Relaxed structures: AgBiMo2O8

In AgBiMo2O8, one Ag atom in 4 was replaced by Na or Pb. All runs used one cell of 48 atoms, in which the atoms and the lattice relaxed.

AgBiMo2O8 (I-4), relaxed in PBEsol:
{"group": "I-4", "cell": {"a": 5.262, "c": 11.387}, "sites": [["Ag", "2c", 0, 0.5, 0.25], ["Bi", "2b", 0, 0, 0.5], ["Mo", "2a", 0, 0, 0], ["Mo", "2d", 0, 0.5, 0.75], ["O", "8g", 0.148, 0.2618, 0.6621], ["O", "8g", 0.157, 0.7596, 0.0833]]}

Na substituting for Ag in AgBiMo2O8 (I-4), 1 in 4, relaxed in PBEsol:
{"group": "I-4", "cell": {"a": 7.437, "c": 22.788}, "sites": [["Ag", "2a", 0, 0, 0], ["Ag", "2b", 0, 0, 0.5], ["Ag", "2c", 0, 0.5, 0.25], ["Bi", "8g", 0.2497, 0.7499, 0.375], ["Mo", "4e", 0, 0, 0.25], ["Mo", "4f", 0, 0.5, 0.5002], ["Mo", "8g", 0.2491, 0.7498, 0.6253], ["Na", "2d", 0, 0.5, 0.75], ["O", "8g", 0.0447, 0.807, 0.7938], ["O", "8g", 0.0451, 0.8065, 0.2939], ["O", "8g", 0.0454, 0.307, 0.0438], ["O", "8g", 0.0455, 0.3065, 0.544], ["O", "8g", 0.0506, 0.7078, 0.6668], ["O", "8g", 0.0513, 0.2076, 0.4164], ["O", "8g", 0.0516, 0.2088, 0.9167], ["O", "8g", 0.0517, 0.7084, 0.1667]]}

Pb substituting for Ag in AgBiMo2O8 (I-4), 1 in 4, spin-polarized, relaxed in PBEsol:
{"group": "I-4", "cell": {"a": 7.472, "c": 22.968}, "sites": [["Ag", "2a", 0, 0, 0], ["Ag", "2b", 0, 0, 0.5], ["Ag", "2c", 0, 0.5, 0.25], ["Bi", "8g", 0.2456, 0.7457, 0.3779], ["Mo", "4e", 0, 0, 0.2515], ["Mo", "4f", 0, 0.5, 0.5007], ["Mo", "8g", 0.2485, 0.7491, 0.1226], ["O", "8g", 0.0437, 0.3069, 0.0431], ["O", "8g", 0.0444, 0.3065, 0.5439], ["O", "8g", 0.0476, 0.8094, 0.793], ["O", "8g", 0.0478, 0.2102, 0.4179], ["O", "8g", 0.0497, 0.8063, 0.2936], ["O", "8g", 0.05, 0.2096, 0.9177], ["O", "8g", 0.0513, 0.7083, 0.1644], ["O", "8g", 0.0532, 0.7129, 0.6649], ["Pb", "2d", 0, 0.5, 0.75]]}
